Relaxed structures: TiV5Sb2

In TiV5Sb2, one Sb atom in 8 was replaced by Si, In or Bi. All runs used one cell of 32 atoms, in which the atoms and the lattice relaxed.

TiV5Sb2 (P-4m2), relaxed in PBEsol:
{"group": "P-4m2", "cell": {"a": 4.922, "c": 4.907}, "sites": [["Sb", "2g", 0, 0.5, 0.2519], ["Ti", "1a", 0, 0, 0], ["V", "1d", 0, 0, 0.5], ["V", "4k", 0.2503, 0.5, 0.7495]]}

Si substituting for Sb in TiV5Sb2 (P-4m2), 1 in 8, relaxed in r2SCAN:
{"group": "Imm2", "cell": {"a": 9.857, "b": 9.889, "c": 9.83}, "sites": [["Sb", "2a", 0, 0, 0.3766], ["Sb", "2b", 0, 0.5, 0.3765], ["Sb", "2b", 0, 0.5, 0.8759], ["Sb", "8e", 0.2498, 0.2502, 0.124], ["Si", "2a", 0, 0, 0.8746], ["Ti", "4c", 0.2424, 0, 0.7527], ["Ti", "4c", 0.2499, 0.5, 0.7496], ["V", "4c", 0.2393, 0, 0.9979], ["V", "4c", 0.25, 0.5, 0.0007], ["V", "4d", 0, 0.1203, 0.1139], ["V", "4d", 0, 0.1224, 0.6342], ["V", "4d", 0, 0.3752, 0.6248], ["V", "4d", 0, 0.3762, 0.125], ["V", "8e", 0.12, 0.2413, 0.875], ["V", "8e", 0.123, 0.2501, 0.3756]]}

Si substituting for Sb in TiV5Sb2 (P-4m2), 1 in 8, relaxed in PBEsol:
{"group": "Imm2", "cell": {"a": 9.782, "b": 9.828, "c": 9.748}, "sites": [["Sb", "2a", 0, 0, 0.3768], ["Sb", "2b", 0, 0.5, 0.3768], ["Sb", "2b", 0, 0.5, 0.8763], ["Sb", "8e", 0.2498, 0.2502, 0.1238], ["Si", "2a", 0, 0, 0.8747], ["Ti", "4c", 0.2427, 0, 0.753], ["Ti", "4c", 0.2498, 0.5, 0.7499], ["V", "4c", 0.2396, 0, 0.9976], ["V", "4c", 0.25, 0.5, 0.0006], ["V", "4d", 0, 0.1199, 0.1141], ["V", "4d", 0, 0.1218, 0.6341], ["V", "4d", 0, 0.3758, 0.6251], ["V", "4d", 0, 0.3766, 0.1253], ["V", "8e", 0.1189, 0.2414, 0.8749], ["V", "8e", 0.1219, 0.2501, 0.3753]]}

In substituting for Sb in TiV5Sb2 (P-4m2), 1 in 8, relaxed in r2SCAN:
{"group": "Imm2", "cell": {"a": 9.924, "b": 9.935, "c": 9.903}, "sites": [["In", "2a", 0, 0, 0.3733], ["Sb", "2a", 0, 0, 0.875], ["Sb", "2b", 0, 0.5, 0.3744], ["Sb", "2b", 0, 0.5, 0.8741], ["Sb", "8e", 0.25, 0.2499, 0.6258], ["Ti", "4d", 0, 0.2496, 0.0007], ["Ti", "4d", 0, 0.2509, 0.499], ["V", "4c", 0.1252, 0, 0.6282], ["V", "4c", 0.1262, 0, 0.1237], ["V", "4c", 0.1264, 0.5, 0.1248], ["V", "4c", 0.1265, 0.5, 0.626], ["V", "4d", 0, 0.2492, 0.7493], ["V", "4d", 0, 0.253, 0.2506], ["V", "8e", 0.2479, 0.3752, 0.8742], ["V", "8e", 0.2497, 0.3742, 0.3746]]}

In substituting for Sb in TiV5Sb2 (P-4m2), 1 in 8, relaxed in PBEsol:
{"group": "Imm2", "cell": {"a": 9.839, "b": 9.884, "c": 9.816}, "sites": [["In", "2a", 0, 0, 0.3729], ["Sb", "2a", 0, 0, 0.8745], ["Sb", "2b", 0, 0.5, 0.3742], ["Sb", "2b", 0, 0.5, 0.8739], ["Sb", "8e", 0.25, 0.2501, 0.6261], ["Ti", "4d", 0, 0.2496, 0.0008], ["Ti", "4d", 0, 0.2508, 0.4989], ["V", "4c", 0.1269, 0, 0.6279], ["V", "4c", 0.1276, 0, 0.1233], ["V", "4c", 0.1282, 0.5, 0.6258], ["V", "4c", 0.1286, 0.5, 0.1246], ["V", "4d", 0, 0.2493, 0.7494], ["V", "4d", 0, 0.253, 0.2508], ["V", "8e", 0.2478, 0.3742, 0.8746], ["V", "8e", 0.2497, 0.3731, 0.3747]]}

Bi substituting for Sb in TiV5Sb2 (P-4m2), 1 in 8, relaxed in r2SCAN:
{"group": "Imm2", "cell": {"a": 9.933, "b": 9.948, "c": 9.913}, "sites": [["Bi", "2a", 0, 0, 0.3737], ["Sb", "2a", 0, 0, 0.8743], ["Sb", "2b", 0, 0.5, 0.3746], ["Sb", "2b", 0, 0.5, 0.8742], ["Sb", "8e", 0.2499, 0.2501, 0.1258], ["Ti", "4d", 0, 0.2501, 0], ["Ti", "4d", 0, 0.2528, 0.5008], ["V", "4c", 0.1259, 0.5, 0.1256], ["V", "4c", 0.1262, 0.5, 0.6254], ["V", "4c", 0.1272, 0, 0.629], ["V", "4c", 0.1276, 0, 0.1215], ["V", "4d", 0, 0.2502, 0.7501], ["V", "4d", 0, 0.2541, 0.2492], ["V", "8e", 0.2466, 0.3733, 0.8746], ["V", "8e", 0.2498, 0.1256, 0.8747]]}

Bi substituting for Sb in TiV5Sb2 (P-4m2), 1 in 8, relaxed in PBEsol:
{"group": "Imm2", "cell": {"a": 9.853, "b": 9.882, "c": 9.837}, "sites": [["Bi", "2a", 0, 0, 0.3733], ["Sb", "2a", 0, 0, 0.874], ["Sb", "2b", 0, 0.5, 0.3745], ["Sb", "2b", 0, 0.5, 0.8742], ["Sb", "8e", 0.2499, 0.2501, 0.1259], ["Ti", "4d", 0, 0.25, 0.0002], ["Ti", "4d", 0, 0.2527, 0.5011], ["V", "4c", 0.1267, 0.5, 0.1256], ["V", "4c", 0.1271, 0.5, 0.6254], ["V", "4c", 0.128, 0, 0.6288], ["V", "4c", 0.1285, 0, 0.1212], ["V", "4d", 0, 0.2502, 0.7499], ["V", "4d", 0, 0.2542, 0.249], ["V", "8e", 0.2465, 0.3724, 0.8747], ["V", "8e", 0.2498, 0.1265, 0.8748]]}
